Relaxed structures: SnS2

Biaxial strain was applied to SnS2 in the (0001) plane. Positive strain is tensile. The atoms and the rest of the lattice relaxed, so that the only stress is the imposed one.

SnS2 (P63mc), -1.6% biaxial strain in the (0001) plane, relaxed in PBE+D3(BJ):
{"group": "P6_3mc", "cell": {"a": 3.61, "c": 11.797}, "sites": [["S", "2a", 0, 0, 0.4979], ["S", "2b", "1/3", "2/3", 0.2521], ["Sn", "2b", "1/3", "2/3", 0.6251]]}

SnS2 (P63mc), -0.8% biaxial strain in the (0001) plane, relaxed in PBE+D3(BJ):
{"group": "P6_3mc", "cell": {"a": 3.639, "c": 11.728}, "sites": [["S", "2a", 0, 0, 0.498], ["S", "2b", "1/3", "2/3", 0.2519], ["Sn", "2b", "1/3", "2/3", 0.6251]]}

SnS2 (P63mc), +0.8% biaxial strain in the (0001) plane, relaxed in PBE+D3(BJ):
{"group": "P6_3mc", "cell": {"a": 3.698, "c": 11.579}, "sites": [["S", "2a", 0, 0, 0.4981], ["S", "2b", "1/3", "2/3", 0.2518], ["Sn", "2b", "1/3", "2/3", 0.6251]]}

SnS2 (P63mc), +1.6% biaxial strain in the (0001) plane, relaxed in PBE+D3(BJ):
{"group": "P6_3mc", "cell": {"a": 3.727, "c": 11.497}, "sites": [["S", "2a", 0, 0, 0.4981], ["S", "2b", "1/3", "2/3", 0.2518], ["Sn", "2b", "1/3", "2/3", 0.6251]]}

SnS2 (P63mc), +1.6% biaxial strain in the (0001) plane, other dimensions held, relaxed in PBE+D3(BJ):
{"group": "P6_3mc", "cell": {"a": 3.727, "c": 11.656}, "sites": [["S", "2a", 0, 0, 0.4997], ["S", "2b", "1/3", "2/3", 0.2502], ["Sn", "2b", "1/3", "2/3", 0.6251]]}
